Relaxed structures: Cd2InVAs4

In Cd2InVAs4, one Cd atom in 8 (site 2 of 2) was replaced by Mg, Au or Tl. All runs used one cell of 32 atoms, in which the atoms and the lattice relaxed.

Mg substituting for Cd (site 2 of 2) in Cd2InVAs4 (I-4), 1 in 8, relaxed in PBE (VASP):
{"group": "I-4", "cell": {"a": 8.612, "c": 23.421}, "sites": [["As", "8g", 0.0228, 0.7493, 0.5684], ["As", "8g", 0.023, 0.2487, 0.3178], ["As", "8g", 0.0232, 0.249, 0.8181], ["As", "8g", 0.0252, 0.7522, 0.0659], ["Cd", "2b", 0, 0, 0.5], ["Cd", "2c", 0, 0.5, 0.25], ["Cd", "2d", 0, 0.5, 0.75], ["Cd", "8g", 0.2462, 0.2504, 0.1243], ["In", "4e", 0, 0, 0.2499], ["In", "4f", 0, 0.5, 0.5001], ["Mg", "2a", 0, 0, 0], ["V", "8g", 0.2492, 0.7495, 0.1249]]}

Au substituting for Cd (site 2 of 2) in Cd2InVAs4 (I-4), 1 in 8, relaxed in PBE (VASP):
{"group": "I-4", "cell": {"a": 8.565, "c": 23.547}, "sites": [["As", "8g", 0.0197, 0.2546, 0.3209], ["As", "8g", 0.0225, 0.7475, 0.5672], ["As", "8g", 0.0252, 0.7605, 0.0658], ["As", "8g", 0.0264, 0.2451, 0.8156], ["Au", "2a", 0, 0, 0], ["Cd", "2b", 0, 0, 0.5], ["Cd", "2c", 0, 0.5, 0.25], ["Cd", "2d", 0, 0.5, 0.75], ["Cd", "8g", 0.241, 0.7513, 0.8759], ["In", "4e", 0, 0, 0.2548], ["In", "4f", 0, 0.5, 0.0019], ["V", "8g", 0.2482, 0.2494, 0.8757]]}

Tl substituting for Cd (site 2 of 2) in Cd2InVAs4 (I-4), 1 in 8, spin-polarized, relaxed in PBE (VASP):
{"group": "I-4", "cell": {"a": 8.637, "c": 23.537}, "sites": [["As", "8g", 0.0205, 0.741, 0.069], ["As", "8g", 0.0222, 0.2499, 0.8182], ["As", "8g", 0.0241, 0.7516, 0.5682], ["As", "8g", 0.0257, 0.2485, 0.3172], ["Cd", "2b", 0, 0, 0.5], ["Cd", "2c", 0, 0.5, 0.25], ["Cd", "2d", 0, 0.5, 0.75], ["Cd", "8g", 0.2467, 0.2476, 0.626], ["In", "4e", 0, 0, 0.2489], ["In", "4f", 0, 0.5, 0.503], ["Tl", "2a", 0, 0, 0], ["V", "8g", 0.2492, 0.2506, 0.8746]]}
